Relaxed structures: ScTe2Bi3Se

In ScTe2Bi3Se, every Bi atom was replaced by As or Sb. Each began in the structure of ScTe2Bi3Se, and the atoms and the lattice relaxed within its symmetry.

ScTe2Sb3Se (R3m), held on the lattice of ScTe2Bi3Se, relaxed in PBE+D3(BJ):
{"group": "R3m", "cell": {"a": 3.9, "c": 46.295}, "sites": [["Sb", "3a", 0, 0, 0.1457], ["Sb", "3a", 0, 0, 0.2891], ["Sb", "3a", 0, 0, 0.722], ["Sc", "3a", 0, 0, 0.8568], ["Se", "3a", 0, 0, 0.4256], ["Te", "3a", 0, 0, 0.5618], ["Te", "3a", 0, 0, 0.999]]}
